Relaxed structures: Cs2NaLaCl6

Hydrostatic pressure was applied to Cs2NaLaCl6. The atoms and the lattice relaxed at each pressure.

Cs2NaLaCl6 (P4/mmm), relaxed in PBEsol (GPAW):
{"group": "P4/mmm", "cell": {"a": 7.69, "c": 5.542}, "sites": [["Cl", "1b", 0, 0, 0.5], ["Cl", "1d", 0.5, 0.5, 0.5], ["Cl", "4j", 0.2518, 0.2518, 0], ["Cs", "2e", 0, 0.5, 0.5], ["La", "1c", 0.5, 0.5, 0], ["Na", "1a", 0, 0, 0]]}

Cs2NaLaCl6 (P4/mmm), at 2 GPa, relaxed in r2SCAN (VASP):
{"group": "P4/mmm", "cell": {"a": 7.526, "c": 5.479}, "sites": [["Cl", "1b", 0, 0, 0.5], ["Cl", "1d", 0.5, 0.5, 0.5], ["Cl", "4j", 0.2471, 0.2471, 0], ["Cs", "2e", 0, 0.5, 0.5], ["La", "1c", 0.5, 0.5, 0], ["Na", "1a", 0, 0, 0]]}

Cs2NaLaCl6 (P4/mmm), at 2 GPa, relaxed in PBEsol (GPAW):
{"group": "P4/mmm", "cell": {"a": 7.465, "c": 5.423}, "sites": [["Cl", "1b", 0, 0, 0.5], ["Cl", "1d", 0.5, 0.5, 0.5], ["Cl", "4j", 0.2474, 0.2474, 0], ["Cs", "2e", 0, 0.5, 0.5], ["La", "1c", 0.5, 0.5, 0], ["Na", "1a", 0, 0, 0]]}

Cs2NaLaCl6 (P4/mmm), at 4 GPa, relaxed in r2SCAN (VASP):
{"group": "P4/mmm", "cell": {"a": 7.379, "c": 5.388}, "sites": [["Cl", "1b", 0, 0, 0.5], ["Cl", "1d", 0.5, 0.5, 0.5], ["Cl", "4j", 0.2447, 0.2447, 0], ["Cs", "2e", 0, 0.5, 0.5], ["La", "1c", 0.5, 0.5, 0], ["Na", "1a", 0, 0, 0]]}

Cs2NaLaCl6 (P4/mmm), at 4 GPa, relaxed in PBEsol (GPAW):
{"group": "P4/mmm", "cell": {"a": 7.318, "c": 5.333}, "sites": [["Cl", "1b", 0, 0, 0.5], ["Cl", "1d", 0.5, 0.5, 0.5], ["Cl", "4j", 0.2448, 0.2448, 0], ["Cs", "2e", 0, 0.5, 0.5], ["La", "1c", 0.5, 0.5, 0], ["Na", "1a", 0, 0, 0]]}

Cs2NaLaCl6 (P4/mmm), at 6 GPa, relaxed in r2SCAN (VASP):
{"group": "P4/mmm", "cell": {"a": 7.268, "c": 5.313}, "sites": [["Cl", "1b", 0, 0, 0.5], ["Cl", "1d", 0.5, 0.5, 0.5], ["Cl", "4j", 0.243, 0.243, 0], ["Cs", "2e", 0, 0.5, 0.5], ["La", "1c", 0.5, 0.5, 0], ["Na", "1a", 0, 0, 0]]}

Cs2NaLaCl6 (P4/mmm), at 6 GPa, relaxed in PBEsol (GPAW):
{"group": "P4/mmm", "cell": {"a": 7.207, "c": 5.259}, "sites": [["Cl", "1b", 0, 0, 0.5], ["Cl", "1d", 0.5, 0.5, 0.5], ["Cl", "4j", 0.2431, 0.2431, 0], ["Cs", "2e", 0, 0.5, 0.5], ["La", "1c", 0.5, 0.5, 0], ["Na", "1a", 0, 0, 0]]}

Cs2NaLaCl6 (P4/mmm), at 8 GPa, relaxed in r2SCAN (VASP):
{"group": "P4/mmm", "cell": {"a": 7.178, "c": 5.249}, "sites": [["Cl", "1b", 0, 0, 0.5], ["Cl", "1d", 0.5, 0.5, 0.5], ["Cl", "4j", 0.2418, 0.2418, 0], ["Cs", "2e", 0, 0.5, 0.5], ["La", "1c", 0.5, 0.5, 0], ["Na", "1a", 0, 0, 0]]}

Cs2NaLaCl6 (P4/mmm), at 8 GPa, relaxed in PBEsol (GPAW):
{"group": "P4/mmm", "cell": {"a": 7.116, "c": 5.197}, "sites": [["Cl", "1b", 0, 0, 0.5], ["Cl", "1d", 0.5, 0.5, 0.5], ["Cl", "4j", 0.2419, 0.2419, 0], ["Cs", "2e", 0, 0.5, 0.5], ["La", "1c", 0.5, 0.5, 0], ["Na", "1a", 0, 0, 0]]}
